Relaxed structures: SnSi6Ge7

In SnSi6Ge7, one Ge atom in 21 (site 7 of 7) was replaced by C, Sb or Bi. All runs used one cell of 42 atoms, in which the atoms and the lattice relaxed.

SnSi6Ge7 (Cm), relaxed in r2SCAN+SOC:
{"group": "Cm", "cell": {"a": 17.333, "b": 3.976, "c": 9.734, "beta": 112.01}, "sites": [["Ge", "2a", 0.0726, 0.5, 0.4699], ["Ge", "2a", 0.1444, 0, 0.1827], ["Ge", "2a", 0.2036, 0.5, 0.8991], ["Ge", "2a", 0.2843, 0, 0.588], ["Ge", "2a", 0.3599, 0.5, 0.3166], ["Ge", "2a", 0.4394, 0, 0.0469], ["Ge", "2a", 0.4958, 0.5, 0.7465], ["Si", "2a", 0.0044, 0, 0.0013], ["Si", "2a", 0.0664, 0.5, 0.714], ["Si", "2a", 0.1404, 0, 0.4273], ["Si", "2a", 0.215, 0.5, 0.1507], ["Si", "2a", 0.3559, 0.5, 0.5614], ["Si", "2a", 0.4321, 0, 0.2882], ["Sn", "2a", 0.2858, 0, 0.8571]]}

SnSi6Ge7 (Cm), relaxed in HSE06:
{"group": "Cm", "cell": {"a": 17.364, "b": 3.977, "c": 9.751, "beta": 112.06}, "sites": [["Ge", "2a", 0.0725, 0.5, 0.4698], ["Ge", "2a", 0.1443, 0, 0.1826], ["Ge", "2a", 0.2037, 0.5, 0.8991], ["Ge", "2a", 0.2842, 0, 0.5883], ["Ge", "2a", 0.3599, 0.5, 0.3169], ["Ge", "2a", 0.4391, 0, 0.0469], ["Ge", "2a", 0.4958, 0.5, 0.7466], ["Si", "2a", 0.0044, 0, 0.0012], ["Si", "2a", 0.0665, 0.5, 0.714], ["Si", "2a", 0.1405, 0, 0.427], ["Si", "2a", 0.215, 0.5, 0.1507], ["Si", "2a", 0.356, 0.5, 0.5615], ["Si", "2a", 0.4322, 0, 0.2882], ["Sn", "2a", 0.2859, 0, 0.857]]}

C substituting for Ge (site 7 of 7) in SnSi6Ge7 (Cm), 1 in 21, relaxed in r2SCAN:
42
Lattice="3.6067 0 -8.929 8.5737 -5.9018 0.0031 -8.5737 -5.9018 -0.0031" pbc="T T T"
Si -4.629 -5.902 -8.66
Ge 2.393 -5.902 -8.577
Ge 2.48 -9.881 -8.461
Ge 2.48 -1.922 -8.461
Si -2.038 -7.567 -7.551
Si -2.038 -4.236 -7.551
Si 6.752 -5.902 -7.546
Ge 5.422 -7.945 -7.293
C -3.162 -5.902 -7.307
Ge 5.422 -3.858 -7.293
Si 1.344 -9.802 -6.372
Si 1.396 -5.902 -6.393
Si 1.344 -2.002 -6.372
Ge -0.031 -7.808 -6.15
Ge -0.031 -3.996 -6.15
Ge 8.626 -5.902 -6.033
Si -3.977 -5.902 -5.478
Si 4.465 -7.867 -5.112
Si 4.465 -3.937 -5.112
Ge 3.187 -9.87 -4.827
Ge 3.187 -1.933 -4.827
Ge 3.146 -5.902 -4.747
Si -0.887 -7.863 -3.924
Si -0.887 -3.941 -3.924
Ge -2.24 -5.902 -3.799
Si 7.684 -5.902 -3.796
Ge 6.34 -7.887 -3.637
Ge 6.34 -3.916 -3.637
Si 2.236 -9.865 -2.591
Si 2.174 -5.902 -2.555
Si 2.236 -1.938 -2.591
Ge 0.871 -7.895 -2.291
Ge 0.871 -3.909 -2.291
Ge -7.672 -5.902 -2.143
Sn -3.174 -5.902 -1.37
Sn 5.436 -7.875 -1.192
Sn 5.436 -3.929 -1.192
Ge 3.855 -5.902 -0.876
Ge -4.75 -7.834 -0.831
Ge -4.75 -3.97 -0.831
Si 0.085 -7.878 -0.002
Si 0.085 -3.926 -0.002

C substituting for Ge (site 7 of 7) in SnSi6Ge7 (Cm), 1 in 21, relaxed in PBEsol:
42
Lattice="3.5982 0 -8.913 8.5562 -5.8961 0.0042 -8.5562 -5.8961 -0.0042" pbc="T T T"
Si -4.607 -5.896 -8.64
Ge 2.392 -5.896 -8.571
Ge 2.484 -9.875 -8.441
Ge 2.484 -1.917 -8.441
Si -2.045 -7.548 -7.529
Si 6.74 -5.896 -7.522
Si -2.045 -4.244 -7.529
Ge 5.415 -7.941 -7.279
C -3.156 -5.896 -7.292
Ge 5.415 -3.851 -7.279
Si 1.335 -9.789 -6.361
Si 1.396 -5.896 -6.387
Si 1.335 -2.003 -6.361
Ge -0.035 -7.797 -6.148
Ge -0.035 -3.995 -6.148
Ge 8.611 -5.896 -6.013
Si -3.975 -5.896 -5.482
Si 4.45 -7.858 -5.104
Si 4.45 -3.934 -5.104
Ge 3.181 -9.864 -4.822
Ge 3.181 -1.928 -4.822
Ge 3.136 -5.896 -4.735
Si -0.887 -7.854 -3.922
Si -0.887 -3.938 -3.922
Ge -2.242 -5.896 -3.803
Si 7.667 -5.896 -3.779
Ge 6.325 -7.881 -3.631
Ge 6.325 -3.911 -3.631
Si 2.235 -9.858 -2.59
Si 2.235 -1.934 -2.59
Si 2.163 -5.896 -2.548
Ge 0.869 -7.892 -2.293
Ge 0.869 -3.9 -2.293
Ge -7.655 -5.896 -2.132
Sn -3.172 -5.896 -1.374
Sn 5.429 -7.868 -1.183
Sn 5.429 -3.924 -1.183
Ge 3.845 -5.896 -0.87
Ge -4.745 -7.828 -0.82
Ge -4.745 -3.964 -0.82
Si 0.091 -7.872 -0.008
Si 0.091 -3.92 -0.008

C substituting for Ge (site 7 of 7) in SnSi6Ge7 (Cm), 1 in 21, relaxed in r2SCAN+SOC:
42
Lattice="3.606 0 -8.928 8.5724 -5.9015 0.0032 -8.5724 -5.9015 -0.0032" pbc="T T T"
Si -4.628 -5.902 -8.659
Ge 2.392 -5.902 -8.576
Ge 2.479 -9.881 -8.461
Ge 2.479 -1.922 -8.461
Si -2.038 -7.567 -7.55
Si -2.038 -4.237 -7.55
Si 6.751 -5.902 -7.545
Ge 5.421 -7.945 -7.292
C -3.162 -5.902 -7.306
Ge 5.421 -3.858 -7.292
Si 1.344 -9.802 -6.372
Si 1.396 -5.902 -6.392
Si 1.344 -2.001 -6.372
Ge -0.031 -7.808 -6.149
Ge -0.031 -3.995 -6.149
Ge 8.624 -5.902 -6.032
Si -3.976 -5.902 -5.477
Si 4.465 -7.867 -5.112
Si 4.465 -3.937 -5.112
Ge 3.187 -9.87 -4.826
Ge 3.187 -1.933 -4.826
Ge 3.146 -5.902 -4.747
Si -0.886 -7.863 -3.923
Si -0.886 -3.94 -3.923
Ge -2.24 -5.902 -3.799
Si 7.683 -5.902 -3.795
Ge 6.339 -7.887 -3.635
Ge 6.339 -3.916 -3.635
Si 2.235 -9.865 -2.591
Si 2.174 -5.902 -2.555
Si 2.235 -1.938 -2.591
Ge 0.871 -7.894 -2.29
Ge 0.871 -3.909 -2.29
Ge -7.671 -5.902 -2.143
Sn -3.173 -5.902 -1.37
Sn 5.434 -7.875 -1.191
Sn 5.434 -3.929 -1.191
Ge 3.855 -5.902 -0.876
Ge -4.748 -7.833 -0.831
Ge -4.748 -3.97 -0.831
Si 0.085 -7.878 -0.002
Si 0.085 -3.925 -0.002

C substituting for Ge (site 7 of 7) in SnSi6Ge7 (Cm), 1 in 21, relaxed in HSE06:
42
Lattice="3.6142 0 -8.9395 8.5847 -5.8997 0.0004 -8.5847 -5.8997 -0.0004" pbc="T T T"
Si -4.625 -5.9 -8.663
Ge 2.396 -5.9 -8.59
Ge 2.484 -9.879 -8.469
Ge 2.484 -1.92 -8.469
Si -2.042 -7.557 -7.558
Si 6.764 -5.9 -7.554
Si -2.042 -4.243 -7.558
Ge 5.431 -7.945 -7.303
C -3.166 -5.9 -7.313
Ge 5.431 -3.855 -7.303
Si 1.346 -9.797 -6.379
Si 1.402 -5.9 -6.402
Si 1.346 -2.002 -6.379
Ge -0.033 -7.803 -6.156
Ge -0.033 -3.997 -6.156
Ge 8.636 -5.9 -6.037
Si -3.98 -5.9 -5.492
Si 4.475 -7.865 -5.122
Si 4.475 -3.935 -5.122
Ge 3.192 -9.868 -4.836
Ge 3.151 -5.9 -4.756
Ge 3.192 -1.932 -4.836
Si -0.885 -7.86 -3.927
Si -0.885 -3.939 -3.927
Ge -2.246 -5.9 -3.806
Si 7.696 -5.9 -3.798
Ge 6.346 -7.885 -3.637
Ge 6.346 -3.914 -3.637
Si 2.244 -9.863 -2.597
Si 2.182 -5.9 -2.559
Si 2.244 -1.937 -2.597
Ge 0.874 -7.893 -2.293
Ge 0.874 -3.906 -2.293
Ge -7.68 -5.9 -2.139
Sn -3.175 -5.9 -1.376
Sn 5.444 -7.873 -1.192
Sn 5.444 -3.926 -1.192
Ge 3.862 -5.9 -0.875
Ge -4.754 -7.827 -0.829
Ge -4.754 -3.972 -0.829
Si 0.087 -7.876 -0.004
Si 0.087 -3.923 -0.004

Sb substituting for Ge (site 7 of 7) in SnSi6Ge7 (Cm), 1 in 21, relaxed in r2SCAN:
42
Lattice="3.6294 0 -9.0461 8.6494 -6.0158 0.0121 -8.6494 -6.0158 -0.0121" pbc="T T T"
Si 3.699 -8.016 -9.035
Si 3.699 -4.015 -9.035
Ge 2.389 -9.998 -8.627
Ge 2.424 -6.016 -8.606
Ge 2.389 -2.034 -8.627
Si -1.755 -8.165 -7.71
Si 6.802 -6.016 -7.682
Si -1.755 -3.866 -7.71
Ge 5.453 -7.988 -7.386
Sb -3.173 -6.016 -7.398
Ge 5.453 -4.043 -7.386
Si 1.413 -10.038 -6.435
Si 1.417 -6.016 -6.433
Si 1.413 -1.993 -6.435
Ge 0.098 -8.03 -6.16
Ge 8.711 -6.016 -6.184
Ge 0.098 -4.002 -6.16
Si 4.505 -8.016 -5.172
Si 4.505 -4.016 -5.172
Si -4.196 -6.016 -5.023
Ge 3.168 -10.001 -4.777
Ge 3.185 -6.016 -4.789
Ge 3.168 -2.031 -4.777
Si -0.906 -8.028 -3.968
Si 7.74 -6.016 -3.985
Si -0.906 -4.004 -3.968
Ge 6.421 -8.017 -3.735
Ge -2.207 -6.016 -3.7
Ge 6.421 -4.015 -3.735
Si 2.161 -10.016 -2.578
Si 2.177 -6.016 -2.588
Si 2.161 -2.016 -2.578
Ge 0.84 -8.012 -2.292
Ge 9.493 -6.016 -2.326
Ge 0.84 -4.02 -2.292
Sn 5.458 -8.01 -1.308
Sn -3.176 -6.016 -1.271
Sn 5.458 -4.022 -1.308
Ge -4.751 -8.027 -0.954
Ge -4.751 -4.005 -0.954
Ge 3.878 -6.016 -0.913
Si 8.591 -6.016 -0.079

Sb substituting for Ge (site 7 of 7) in SnSi6Ge7 (Cm), 1 in 21, relaxed in PBEsol:
42
Lattice="3.6199 0 -9.028 8.6312 -6.0124 0.0138 -8.6312 -6.0124 -0.0138" pbc="T T T"
Si 3.693 -8.012 -9.021
Si 3.693 -4.013 -9.021
Ge 2.387 -9.991 -8.608
Ge 2.424 -6.012 -8.588
Ge 2.387 -2.034 -8.608
Si -1.75 -8.16 -7.69
Si 6.786 -6.012 -7.658
Si -1.75 -3.865 -7.69
Ge 5.44 -7.985 -7.369
Sb -3.167 -6.012 -7.384
Ge 5.44 -4.04 -7.369
Si 1.41 -10.033 -6.421
Si 1.416 -6.012 -6.419
Si 1.41 -1.992 -6.421
Ge 8.696 -6.012 -6.173
Ge 0.104 -8.024 -6.149
Ge 0.104 -4.001 -6.149
Si 4.488 -8.011 -5.161
Si 4.488 -4.014 -5.161
Si -4.194 -6.012 -5.012
Ge 3.159 -9.994 -4.764
Ge 3.178 -6.012 -4.775
Ge 3.159 -2.031 -4.764
Si -0.907 -8.025 -3.964
Si 7.72 -6.012 -3.979
Si -0.907 -4 -3.964
Ge 6.405 -8.012 -3.73
Ge -2.201 -6.012 -3.699
Ge 6.405 -4.013 -3.73
Si 2.15 -10.01 -2.572
Si 2.168 -6.012 -2.582
Si 2.15 -2.015 -2.572
Ge 0.835 -8.006 -2.292
Ge 9.471 -6.012 -2.324
Ge 0.835 -4.018 -2.292
Sn 5.447 -8.004 -1.303
Sn -3.166 -6.012 -1.27
Sn 5.447 -4.021 -1.303
Ge -4.743 -8.02 -0.953
Ge -4.743 -4.004 -0.953
Ge 3.866 -6.012 -0.907
Si 8.572 -6.012 -0.08

Sb substituting for Ge (site 7 of 7) in SnSi6Ge7 (Cm), 1 in 21, relaxed in r2SCAN+SOC:
42
Lattice="3.6265 0 -9.044 8.6452 -6.018 0.013 -8.6452 -6.018 -0.013" pbc="T T T"
Si 3.696 -8.019 -9.033
Si 3.696 -4.017 -9.033
Ge 2.387 -10.002 -8.625
Ge 2.421 -6.018 -8.604
Ge 2.387 -2.034 -8.625
Si -1.756 -8.169 -7.709
Si 6.798 -6.018 -7.68
Si -1.756 -3.867 -7.709
Ge 5.45 -7.991 -7.384
Sb -3.172 -6.018 -7.397
Ge 5.45 -4.045 -7.384
Si 1.412 -10.042 -6.434
Si 1.415 -6.018 -6.432
Si 1.412 -1.994 -6.434
Ge 0.098 -8.033 -6.159
Ge 8.707 -6.018 -6.182
Ge 0.098 -4.003 -6.159
Si 4.502 -8.019 -5.171
Si 4.502 -4.018 -5.171
Si -4.195 -6.018 -5.022
Ge 3.166 -10.005 -4.777
Ge 3.183 -6.018 -4.788
Ge 3.166 -2.032 -4.777
Si -0.906 -8.031 -3.967
Si 7.735 -6.018 -3.983
Si -0.906 -4.005 -3.967
Ge 6.417 -8.02 -3.733
Ge -2.206 -6.018 -3.699
Ge 6.417 -4.017 -3.733
Si 2.16 -10.02 -2.578
Si 2.176 -6.018 -2.587
Si 2.16 -2.017 -2.578
Ge 0.84 -8.015 -2.291
Ge 9.488 -6.018 -2.324
Ge 0.84 -4.022 -2.291
Sn 5.455 -8.012 -1.307
Sn -3.175 -6.018 -1.271
Sn 5.455 -4.024 -1.307
Ge -4.748 -8.03 -0.954
Ge -4.748 -4.006 -0.954
Ge 3.877 -6.018 -0.913
Si 8.587 -6.018 -0.078

Sb substituting for Ge (site 7 of 7) in SnSi6Ge7 (Cm), 1 in 21, relaxed in HSE06:
42
Lattice="3.6655 0 -9.0698 8.6976 -5.9936 -0.0031 -8.6976 -5.9936 0.0031" pbc="T T T"
Si 3.737 -7.987 -9.061
Si 3.737 -4 -9.061
Ge 2.41 -9.961 -8.646
Ge 2.445 -5.994 -8.627
Ge 2.41 -2.026 -8.646
Si -1.75 -8.127 -7.726
Si 6.857 -5.994 -7.711
Si -1.75 -3.86 -7.726
Ge 5.492 -7.961 -7.41
Sb -3.186 -5.994 -7.409
Ge 5.492 -4.026 -7.41
Si 1.435 -10.001 -6.451
Si 1.435 -1.987 -6.451
Si 1.442 -5.994 -6.448
Ge 0.103 -7.998 -6.169
Ge 8.763 -5.994 -6.207
Ge 0.103 -3.989 -6.169
Si 4.545 -7.987 -5.194
Si 4.545 -4 -5.194
Si -4.203 -5.994 -5.033
Ge 3.191 -9.964 -4.792
Ge 3.21 -5.994 -4.802
Ge 3.191 -2.023 -4.792
Si -0.9 -7.998 -3.974
Si 7.792 -5.994 -4.003
Si -0.9 -3.989 -3.974
Ge 6.458 -7.988 -3.746
Ge -2.217 -5.994 -3.699
Ge 6.458 -3.999 -3.746
Si 2.185 -9.981 -2.589
Si 2.2 -5.994 -2.597
Si 2.185 -2.007 -2.589
Ge 0.848 -7.983 -2.296
Ge 9.548 -5.994 -2.343
Ge 0.848 -4.004 -2.296
Sn 5.492 -7.979 -1.319
Sn -3.189 -5.994 -1.272
Sn 5.492 -4.008 -1.319
Ge -4.774 -7.996 -0.948
Ge 3.903 -5.994 -0.92
Ge -4.774 -3.992 -0.948
Si 8.642 -5.994 -0.095

Bi substituting for Ge (site 7 of 7) in SnSi6Ge7 (Cm), 1 in 21, relaxed in r2SCAN:
42
Lattice="3.6391 0 -9.064 8.6758 -6.0189 0.0134 -8.6758 -6.0189 -0.0134" pbc="T T T"
Si 3.708 -8.022 -9.05
Si 3.708 -4.016 -9.05
Ge 2.378 -9.999 -8.655
Ge 2.378 -2.039 -8.655
Ge 2.432 -6.019 -8.611
Si -1.72 -8.226 -7.735
Si 6.819 -6.019 -7.702
Si -1.72 -3.812 -7.735
Ge 5.47 -7.986 -7.402
Bi -3.185 -6.019 -7.41
Ge 5.47 -4.052 -7.402
Si 1.429 -10.048 -6.448
Si 1.425 -6.019 -6.44
Si 1.429 -1.99 -6.448
Ge 0.11 -8.044 -6.168
Ge 8.736 -6.019 -6.207
Ge 0.11 -3.993 -6.168
Si 4.52 -8.024 -5.184
Si 4.52 -4.014 -5.184
Si -4.228 -6.019 -4.956
Ge 3.172 -10.006 -4.772
Ge 3.197 -6.019 -4.796
Ge 3.172 -2.032 -4.772
Si -0.905 -8.033 -3.975
Si 7.766 -6.019 -4.01
Si -0.905 -4.005 -3.975
Ge 6.442 -8.018 -3.748
Ge -2.209 -6.019 -3.687
Ge 6.442 -4.02 -3.748
Si 2.158 -10.019 -2.577
Si 2.184 -6.019 -2.592
Si 2.158 -2.019 -2.577
Ge 0.838 -8.012 -2.291
Ge 9.509 -6.019 -2.346
Ge 0.838 -4.026 -2.291
Sn 5.467 -8.017 -1.323
Sn -3.182 -6.019 -1.259
Sn 5.467 -4.021 -1.323
Ge -4.766 -8.032 -0.966
Ge -4.766 -4.006 -0.966
Ge 3.889 -6.019 -0.917
Si 8.566 -6.019 -0.125

Bi substituting for Ge (site 7 of 7) in SnSi6Ge7 (Cm), 1 in 21, relaxed in PBEsol:
42
Lattice="3.6281 0 -9.0439 8.6571 -6.0163 0.0163 -8.6571 -6.0163 -0.0163" pbc="T T T"
Si 3.7 -8.018 -9.034
Si 3.7 -4.015 -9.034
Ge 2.375 -9.993 -8.635
Ge 2.431 -6.016 -8.592
Ge 2.375 -2.04 -8.635
Si -1.716 -8.221 -7.714
Si 6.801 -6.016 -7.676
Si -1.716 -3.812 -7.714
Ge 5.454 -7.983 -7.383
Bi -3.18 -6.016 -7.394
Ge 5.454 -4.05 -7.383
Si 1.425 -10.044 -6.432
Si 1.423 -6.016 -6.423
Si 1.425 -1.988 -6.432
Ge 0.116 -8.039 -6.155
Ge 8.72 -6.016 -6.195
Ge 0.116 -3.994 -6.155
Si 4.502 -8.02 -5.171
Si 4.502 -4.012 -5.171
Si -4.226 -6.016 -4.944
Ge 3.163 -10 -4.758
Ge 3.19 -6.016 -4.781
Ge 3.163 -2.033 -4.758
Si -0.907 -8.031 -3.971
Si 7.745 -6.016 -4.003
Si -0.907 -4.002 -3.971
Ge 6.425 -8.014 -3.742
Ge -2.202 -6.016 -3.686
Ge 6.425 -4.019 -3.742
Si 2.145 -10.014 -2.57
Si 2.174 -6.016 -2.586
Si 2.145 -2.019 -2.57
Ge 0.832 -8.007 -2.291
Ge 9.487 -6.016 -2.344
Ge 0.832 -4.025 -2.291
Sn 5.454 -8.012 -1.317
Sn -3.171 -6.016 -1.257
Sn 5.454 -4.02 -1.317
Ge -4.758 -8.026 -0.966
Ge -4.758 -4.007 -0.966
Ge 3.876 -6.016 -0.911
Si 8.547 -6.016 -0.125

Bi substituting for Ge (site 7 of 7) in SnSi6Ge7 (Cm), 1 in 21, relaxed in r2SCAN+SOC:
42
Lattice="3.6374 0 -9.062 8.6732 -6.0195 0.0139 -8.6732 -6.0195 -0.0139" pbc="T T T"
Si 3.706 -8.022 -9.048
Si 3.706 -4.017 -9.048
Ge 2.377 -10 -8.653
Ge 2.377 -2.039 -8.653
Ge 2.43 -6.019 -8.61
Si -1.72 -8.227 -7.733
Si 6.817 -6.019 -7.701
Si -1.72 -3.812 -7.733
Ge 5.468 -7.987 -7.4
Bi -3.184 -6.019 -7.408
Ge 5.468 -4.052 -7.4
Si 1.428 -10.048 -6.447
Si 1.424 -6.019 -6.439
Si 1.428 -1.99 -6.447
Ge 0.109 -8.045 -6.167
Ge 8.733 -6.019 -6.205
Ge 0.109 -3.994 -6.167
Si 4.518 -8.024 -5.183
Si 4.518 -4.014 -5.183
Si -4.227 -6.019 -4.954
Ge 3.171 -10.007 -4.772
Ge 3.196 -6.019 -4.795
Ge 3.171 -2.032 -4.772
Si -0.906 -8.033 -3.975
Si 7.763 -6.019 -4.008
Si -0.906 -4.006 -3.975
Ge 6.44 -8.019 -3.746
Ge -2.208 -6.019 -3.686
Ge 6.44 -4.02 -3.746
Si 2.157 -10.02 -2.577
Si 2.183 -6.019 -2.592
Si 2.157 -2.019 -2.577
Ge 0.837 -8.013 -2.291
Ge 9.507 -6.019 -2.345
Ge 0.837 -4.026 -2.291
Sn 5.465 -8.017 -1.322
Sn -3.182 -6.019 -1.259
Sn 5.465 -4.022 -1.322
Ge -4.764 -8.033 -0.966
Ge -4.764 -4.006 -0.966
Ge 3.888 -6.019 -0.917
Si 8.563 -6.019 -0.124

Bi substituting for Ge (site 7 of 7) in SnSi6Ge7 (Cm), 1 in 21, relaxed in HSE06:
42
Lattice="3.6655 0 -9.0831 8.7148 -6.0018 0.0037 -8.7148 -6.0018 -0.0037" pbc="T T T"
Si 3.736 -7.998 -9.071
Si 3.736 -4.005 -9.071
Ge 2.392 -9.97 -8.671
Ge 2.392 -2.034 -8.671
Ge 2.445 -6.002 -8.63
Si -1.719 -8.193 -7.749
Si 6.862 -6.002 -7.725
Si -1.719 -3.811 -7.749
Ge 5.499 -7.966 -7.421
Bi -3.199 -6.002 -7.42
Ge 5.499 -4.038 -7.421
Si 1.445 -10.019 -6.461
Si 1.442 -6.002 -6.45
Si 1.445 -1.984 -6.461
Ge 0.11 -8.019 -6.178
Ge 8.777 -6.002 -6.224
Ge 0.11 -3.984 -6.178
Si 4.551 -8.001 -5.201
Si 4.551 -4.003 -5.201
Si -4.233 -6.002 -4.964
Ge 3.19 -9.977 -4.784
Ge 3.215 -6.002 -4.805
Ge 3.19 -2.026 -4.784
Si -0.901 -8.009 -3.981
Si 7.806 -6.002 -4.022
Si -0.901 -3.995 -3.981
Ge 6.471 -7.997 -3.755
Ge 6.471 -4.007 -3.755
Ge -2.217 -6.002 -3.686
Si 2.178 -9.993 -2.587
Si 2.2 -6.002 -2.598
Si 2.178 -2.011 -2.587
Ge 9.553 -6.002 -2.357
Ge 0.844 -7.991 -2.294
Ge 0.844 -4.012 -2.294
Sn 5.495 -7.993 -1.331
Sn -3.195 -6.002 -1.262
Sn 5.495 -4.011 -1.331
Ge -4.784 -8.009 -0.963
Ge -4.784 -3.995 -0.963
Ge 3.909 -6.002 -0.922
Si 8.607 -6.002 -0.135
